Relaxed structures: MgPb4S5

In MgPb4S5, every Mg atom was replaced by Be, Ca or Cd. Each began in the structure of MgPb4S5, and the atoms and the lattice relaxed within its symmetry.

MgPb4S5 (Immm), relaxed in LDA (VASP):
{"group": "Immm", "cell": {"a": 4.0, "b": 5.776, "c": 20.401}, "sites": [["Mg", "2a", 0, 0, 0], ["Pb", "4i", 0, 0, 0.1956], ["Pb", "4i", 0, 0, 0.4023], ["S", "2d", 0, 0.5, 0], ["S", "4j", 0, 0.5, 0.2043], ["S", "4j", 0, 0.5, 0.4161]]}

BePb4S5 (Immm), unstable to distortion according to a learned potential, relaxed in PBEsol (our DFT code):
{"group": "Immm", "cell": {"a": 3.799, "b": 5.793, "c": 20.832}, "sites": [["Be", "2a", 0, 0, 0], ["Pb", "4i", 0, 0, 0.1924], ["Pb", "4i", 0, 0, 0.4039], ["S", "2d", 0, 0.5, 0], ["S", "4j", 0, 0.5, 0.2077], ["S", "4j", 0, 0.5, 0.4285]]}

CaPb4S5 (Immm), relaxed in PBEsol (our DFT code):
{"group": "Immm", "cell": {"a": 4.132, "b": 5.861, "c": 20.766}, "sites": [["Ca", "2a", 0, 0, 0], ["Pb", "4i", 0, 0, 0.1985], ["Pb", "4i", 0, 0, 0.401], ["S", "2d", 0, 0.5, 0], ["S", "4j", 0, 0.5, 0.2015], ["S", "4j", 0, 0.5, 0.4063]]}

CdPb4S5 (Immm), relaxed in LDA (VASP):
{"group": "Immm", "cell": {"a": 4.044, "b": 5.807, "c": 20.338}, "sites": [["Cd", "2a", 0, 0, 0], ["Pb", "4i", 0, 0, 0.1966], ["Pb", "4i", 0, 0, 0.4023], ["S", "2d", 0, 0.5, 0], ["S", "4j", 0, 0.5, 0.2036], ["S", "4j", 0, 0.5, 0.4125]]}

CdPb4S5 (Immm), held on the lattice of MgPb4S5, relaxed in r2SCAN (our DFT code):
{"group": "Immm", "cell": {"a": 4.062, "b": 5.891, "c": 20.88}, "sites": [["Cd", "2a", 0, 0, 0], ["Pb", "4i", 0, 0, 0.1972], ["Pb", "4i", 0, 0, 0.4029], ["S", "2d", 0, 0.5, 0], ["S", "4j", 0, 0.5, 0.2039], ["S", "4j", 0, 0.5, 0.4127]]}

CdPb4S5 (Immm), held on the lattice of MgPb4S5, relaxed in PBEsol (our DFT code):
{"group": "Immm", "cell": {"a": 4.034, "b": 5.827, "c": 20.573}, "sites": [["Cd", "2a", 0, 0, 0], ["Pb", "4i", 0, 0, 0.1967], ["Pb", "4i", 0, 0, 0.4024], ["S", "2d", 0, 0.5, 0], ["S", "4j", 0, 0.5, 0.2036], ["S", "4j", 0, 0.5, 0.4126]]}
